Relaxed structures from a DFT study of interstitial Zn in Pb2ZrTiO6 (R3m)

They can include metastable forms and reference structures, such as a clean host or a free molecule. Learned potentials proposed many of the starting structures, and made any amorphous part.

A periodic cell (O36Pb12Ti6ZnZr6, charge +2), relaxed in HSE06:
61
Lattice="5.7339 -6.621 -4.7477 -2.867 8.2762 -4.7477 5.7339 6.621 4.7477" pbc="T T T"
O 4.219 2.386 -7.598
Zn 1.313 4.066 -6.394
Ti 2.927 1.579 -6.231
O 4.241 0.79 -5.267
O 2.774 3.244 -5.287
O 7.108 5.723 -5.3
O 1.337 5.766 -5.285
O 4.307 5.776 -5.302
O 5.618 -1.71 -5.224
Pb 3.051 -1.659 -4.79
Pb 5.719 3.477 -4.816
Pb 2.939 8.165 -4.812
Zr 5.75 0.072 -3.873
Zr 2.823 4.937 -3.903
Zr 8.555 5.032 -3.855
O 4.173 -0.86 -2.866
O 4.28 4.02 -2.888
O 7.001 4.102 -2.868
O 2.765 6.671 -2.857
O 4.184 8.974 -2.904
Pb 6.266 -2.998 -2.828
O 7.18 -0.925 -2.842
O 5.61 1.743 -2.814
O 1.294 4.093 -2.76
O 8.499 6.728 -2.828
O 1.5 9.021 -2.82
O 7.145 9.06 -2.837
Pb 8.72 1.686 -2.471
Pb 3.076 1.765 -2.52
Pb 0.157 6.587 -2.475
Pb 5.805 6.732 -2.42
Ti 2.828 -1.573 -1.479
Ti 8.688 -1.639 -1.495
Ti 0.047 3.318 -1.464
Ti 5.758 3.323 -1.515
Ti 2.84 8.267 -1.508
O 8.556 -0.029 -0.582
O 4.213 2.534 -0.567
O 9.953 2.466 -0.577
O 5.587 4.954 -0.557
O 1.415 7.423 -0.563
O 2.832 -0.013 -0.531
O 7.073 2.48 -0.549
O 7.157 7.379 -0.541
O 4.27 7.474 -0.527
O 2.919 9.898 -0.536
O 4.243 12.451 -0.529
O 1.293 2.46 -0.426
Pb 3.117 4.974 -0.163
Pb 0.084 0.128 -0.003
Pb 5.345 9.719 0.143
Zr 8.521 1.617 0.755
Zr 2.94 1.601 0.875
Zr 5.807 6.555 0.886
O 8.535 3.301 1.944
O 2.786 3.389 1.874
O 7.205 5.637 1.929
O 4.196 5.707 1.885
O 5.602 8.322 1.913
O 4.272 10.661 1.908
Pb 5.896 3.328 2.32

A periodic cell (O36Pb12Ti6ZnZr6), relaxed in HSE06:
61
Lattice="5.7339 -6.621 -4.7477 -2.867 8.2762 -4.7477 5.7339 6.621 4.7477" pbc="T T T"
O 4.273 2.393 -7.617
O 4.313 -1.946 -7.11
Ti 2.908 1.583 -6.273
Zn 1.057 3.844 -6.101
O 4.3 0.705 -5.359
O 2.88 3.228 -5.28
O 1.444 5.801 -5.304
O 4.386 5.75 -5.295
O 7.186 5.788 -5.307
O 5.743 -1.827 -4.954
Pb 3.115 -1.642 -5.011
Pb 5.696 3.466 -4.807
Zr 5.786 0.059 -3.882
Zr 2.808 4.925 -3.874
Zr 8.602 5 -3.863
O 8.54 6.804 -2.957
O 1.526 8.946 -2.975
O 5.677 1.785 -2.892
O 4.35 4.076 -2.902
O 7.108 4.077 -2.865
O 2.969 6.685 -2.913
O 4.227 9.044 -2.94
O 7.198 -0.906 -2.78
O 4.181 -0.75 -2.823
O 7.212 9.11 -2.837
Pb 6.182 -3.053 -2.702
O 1.324 4.182 -2.676
Pb 8.645 1.735 -2.56
Pb -0.107 6.59 -2.604
Pb 2.977 1.639 -2.503
Pb 5.647 6.782 -2.455
Ti 2.9 -1.604 -1.552
Ti 2.741 8.278 -1.608
Ti 8.694 -1.624 -1.463
Ti 5.726 3.328 -1.516
Ti 0.098 3.378 -1.415
O 2.664 9.92 -0.757
O 9.971 2.474 -0.678
O 2.796 -0.011 -0.588
O 4.261 2.478 -0.614
O 7.105 2.513 -0.558
O 5.59 4.956 -0.577
O 7.254 7.322 -0.581
O 1.46 7.362 -0.582
O 8.63 -0.065 -0.488
O 4.294 7.528 -0.541
O 4.308 12.38 -0.532
O 1.354 2.449 -0.447
Pb 5.833 -0.079 -0.088
Pb 0.059 0.074 -0.069
Pb 3.047 5.048 -0.08
Pb 5.024 9.662 0.259
Zr 8.581 1.681 0.748
Zr 2.917 1.628 0.832
Zr 5.856 6.574 0.878
O 8.657 3.336 1.944
O 2.836 3.378 1.864
O 4.219 5.752 1.863
O 7.2 5.622 1.953
O 5.864 8.273 1.955
Pb 5.884 3.351 2.301

A periodic cell (O36Pb12Ti6ZnZr6, charge +1, net moment 1 μB), relaxed in HSE06:
61
Lattice="5.7339 -6.621 -4.7477 -2.867 8.2762 -4.7477 5.7339 6.621 4.7477" pbc="T T T"
O 4.225 2.365 -7.61
Zn 1.307 4.05 -6.365
Ti 2.94 1.564 -6.241
O 4.248 0.771 -5.267
O 2.796 3.236 -5.292
O 7.107 5.727 -5.289
O 1.343 5.763 -5.289
O 4.33 5.772 -5.287
O 5.608 -1.755 -5.152
Pb 3.055 -1.655 -4.799
Pb 5.753 3.483 -4.802
Pb 2.91 8.176 -4.808
Zr 5.767 0.073 -3.888
Zr 2.831 4.921 -3.919
Zr 8.58 5.013 -3.843
Pb 6.219 -3.005 -2.913
O 4.162 -0.85 -2.866
O 4.305 4.024 -2.9
O 2.755 6.645 -2.916
O 1.447 9.011 -2.888
O 4.192 8.972 -2.918
O 7.172 -0.926 -2.828
O 5.604 1.745 -2.823
O 7.019 4.105 -2.845
O 8.489 6.743 -2.83
O 7.14 9.058 -2.828
O 1.349 4.095 -2.709
Pb 8.728 1.641 -2.457
Pb 3.083 1.76 -2.534
Pb 0.186 6.665 -2.511
Pb 5.789 6.749 -2.392
Ti 2.823 8.253 -1.581
Ti 8.65 -1.663 -1.478
Ti 2.83 -1.566 -1.494
Ti 0.062 3.338 -1.51
Ti 5.759 3.332 -1.515
O 2.829 0.002 -0.555
O 8.562 -0.028 -0.588
O 4.2 2.54 -0.593
O 9.931 2.463 -0.588
O 1.382 7.388 -0.557
O 7.061 2.467 -0.547
O 5.591 4.94 -0.54
O 7.195 7.358 -0.532
O 4.368 7.468 -0.452
O 2.965 9.975 -0.455
O 4.241 12.494 -0.518
O 1.258 2.445 -0.405
Pb 3.114 5.042 -0.151
Pb 0.069 0.103 -0.01
Pb 5.243 9.658 0.067
Zr 8.525 1.629 0.75
Zr 2.913 1.637 0.839
Zr 5.81 6.576 0.896
O 2.77 3.396 1.874
O 7.21 5.615 1.929
O 4.206 5.711 1.892
O 5.62 8.335 1.938
O 4.319 10.699 1.941
O 8.542 3.3 1.951
Pb 5.874 3.345 2.369

A periodic cell (O36Pb12Ti6ZnZr6, charge +2), relaxed in DD-RSH-CAM:
61
Lattice="5.7339 -6.621 -4.7477 -2.867 8.2762 -4.7477 5.7339 6.621 4.7477" pbc="T T T"
O 4.214 2.391 -7.6
Zn 1.312 4.062 -6.408
Ti 2.928 1.578 -6.225
O 4.243 0.797 -5.264
O 2.774 3.243 -5.293
O 7.115 5.736 -5.301
O 1.336 5.757 -5.298
O 4.315 5.777 -5.315
O 5.615 -1.712 -5.238
Pb 3.06 -1.656 -4.766
Pb 5.712 3.482 -4.786
Pb 2.926 8.156 -4.781
Zr 5.753 0.076 -3.872
Zr 2.809 4.928 -3.898
Zr 8.55 5.045 -3.85
O 4.177 -0.856 -2.866
O 7.177 -0.931 -2.851
O 4.272 4.017 -2.894
O 6.998 4.111 -2.869
O 2.753 6.667 -2.872
O 4.174 8.975 -2.915
Pb 6.287 -2.988 -2.788
O 5.615 1.751 -2.824
O 1.286 4.088 -2.766
O 8.51 6.734 -2.825
O 1.495 9.015 -2.825
O 7.138 9.062 -2.845
Pb 8.721 1.694 -2.462
Pb 3.077 1.769 -2.494
Pb 0.159 6.584 -2.45
Pb 5.795 6.74 -2.395
Ti 2.828 -1.574 -1.475
Ti 8.694 -1.636 -1.493
Ti 0.046 3.317 -1.457
Ti 5.76 3.321 -1.517
Ti 2.836 8.271 -1.511
O 8.562 -0.028 -0.594
O 4.221 2.525 -0.573
O 7.082 2.48 -0.569
O 9.953 2.461 -0.59
O 5.589 4.947 -0.555
O 1.413 7.422 -0.572
O 2.839 -0.021 -0.523
O 7.159 7.373 -0.549
O 4.266 7.469 -0.547
O 2.921 9.892 -0.548
O 4.243 12.448 -0.541
O 1.292 2.458 -0.443
Pb 3.125 4.978 -0.139
Pb 0.079 0.138 0.019
Pb 5.345 9.725 0.15
Zr 8.514 1.613 0.749
Zr 2.939 1.6 0.878
Zr 5.815 6.551 0.89
O 8.539 3.3 1.927
O 2.784 3.385 1.872
O 7.215 5.646 1.932
O 4.201 5.702 1.88
O 5.594 8.324 1.892
O 4.264 10.651 1.887
Pb 5.903 3.327 2.345

A periodic cell (O36Pb12Ti6ZnZr6), relaxed in DD-RSH-CAM:
61
Lattice="5.7339 -6.621 -4.7477 -2.867 8.2762 -4.7477 5.7339 6.621 4.7477" pbc="T T T"
O 4.26 2.385 -7.625
O 4.313 -1.952 -7.114
Ti 2.901 1.588 -6.26
Zn 1.068 3.863 -6.117
O 4.286 0.703 -5.358
O 2.873 3.229 -5.293
O 1.427 5.782 -5.312
O 4.383 5.765 -5.317
O 7.182 5.781 -5.309
O 5.759 -1.806 -4.989
Pb 3.142 -1.651 -5.002
Pb 5.697 3.475 -4.786
Pb 2.95 8.184 -4.813
Zr 5.791 0.066 -3.871
Zr 2.789 4.922 -3.863
Zr 8.597 5.007 -3.859
O 1.531 8.948 -2.976
O 4.224 9.02 -2.969
O 5.657 1.784 -2.883
O 4.349 4.078 -2.913
O 7.099 4.062 -2.881
O 2.941 6.685 -2.914
O 8.548 6.803 -2.942
O 7.22 -0.91 -2.799
O 4.204 -0.795 -2.833
O 7.205 9.107 -2.843
Pb 6.205 -3.031 -2.675
O 1.312 4.16 -2.69
Pb 8.66 1.769 -2.552
Pb -0.12 6.576 -2.582
Pb 2.993 1.63 -2.476
Pb 5.647 6.795 -2.429
Ti 2.898 -1.609 -1.558
Ti 2.727 8.272 -1.607
Ti 8.704 -1.613 -1.457
Ti 5.724 3.328 -1.512
Ti 0.107 3.374 -1.402
O 2.689 9.927 -0.786
O 9.969 2.498 -0.665
O 2.831 -0.014 -0.602
O 4.258 2.489 -0.616
O 7.107 2.523 -0.567
O 5.601 4.957 -0.589
O 7.239 7.335 -0.592
O 1.455 7.396 -0.569
O 4.289 7.532 -0.563
O 8.654 -0.063 -0.5
O 1.368 2.439 -0.468
O 4.301 12.4 -0.536
Pb 3.074 5.039 -0.056
Pb 0.049 0.086 -0.032
Pb 5.006 9.648 0.252
Zr 8.567 1.679 0.744
Zr 2.911 1.615 0.847
Zr 5.869 6.567 0.891
O 2.827 3.375 1.854
O 7.231 5.646 1.948
O 4.232 5.726 1.857
O 5.82 8.272 1.946
O 8.631 3.319 1.95
Pb 5.878 3.349 2.323

A periodic cell (O36Pb12Ti6ZnZr6, charge +1, net moment 1 μB), relaxed in DD-RSH-CAM:
61
Lattice="5.7339 -6.621 -4.7477 -2.867 8.2762 -4.7477 5.7339 6.621 4.7477" pbc="T T T"
O 4.212 2.376 -7.613
Zn 1.299 4.045 -6.365
Ti 2.936 1.564 -6.236
O 4.247 0.778 -5.272
O 2.79 3.233 -5.299
O 7.109 5.737 -5.293
O 1.34 5.757 -5.302
O 4.333 5.769 -5.304
O 5.607 -1.756 -5.169
Pb 3.067 -1.65 -4.779
Pb 5.744 3.492 -4.782
Pb 2.897 8.168 -4.785
Zr 5.762 0.079 -3.888
Zr 2.814 4.911 -3.912
Zr 8.575 5.018 -3.834
Pb 6.239 -2.991 -2.892
O 4.166 -0.857 -2.869
O 4.301 4.021 -2.91
O 7.008 4.112 -2.851
O 2.747 6.641 -2.93
O 1.442 9.008 -2.897
O 4.184 8.973 -2.929
O 7.173 -0.932 -2.844
O 5.607 1.75 -2.83
O 8.5 6.75 -2.832
O 7.131 9.063 -2.836
O 1.337 4.091 -2.709
Pb 3.094 1.761 -2.514
Pb 0.187 6.665 -2.487
Pb 8.732 1.646 -2.434
Pb 5.793 6.749 -2.365
Ti 2.822 8.253 -1.579
Ti 8.652 -1.661 -1.477
Ti 2.829 -1.567 -1.491
Ti 0.054 3.334 -1.501
Ti 5.758 3.328 -1.514
O 2.835 -0.003 -0.558
O 8.561 -0.027 -0.601
O 4.205 2.536 -0.596
O 7.071 2.469 -0.566
O 9.932 2.453 -0.591
O 1.377 7.379 -0.562
O 5.598 4.934 -0.545
O 7.197 7.354 -0.539
O 4.384 7.468 -0.462
O 2.974 9.99 -0.464
O 4.24 12.495 -0.529
O 1.262 2.453 -0.418
Pb 3.139 5.04 -0.13
Pb 0.071 0.111 0.014
Pb 5.236 9.659 0.08
Zr 8.514 1.625 0.747
Zr 2.91 1.63 0.842
Zr 5.813 6.571 0.903
O 8.545 3.295 1.94
O 2.769 3.399 1.864
O 7.224 5.623 1.927
O 4.208 5.706 1.888
O 5.617 8.336 1.924
O 4.313 10.686 1.926
Pb 5.876 3.348 2.394
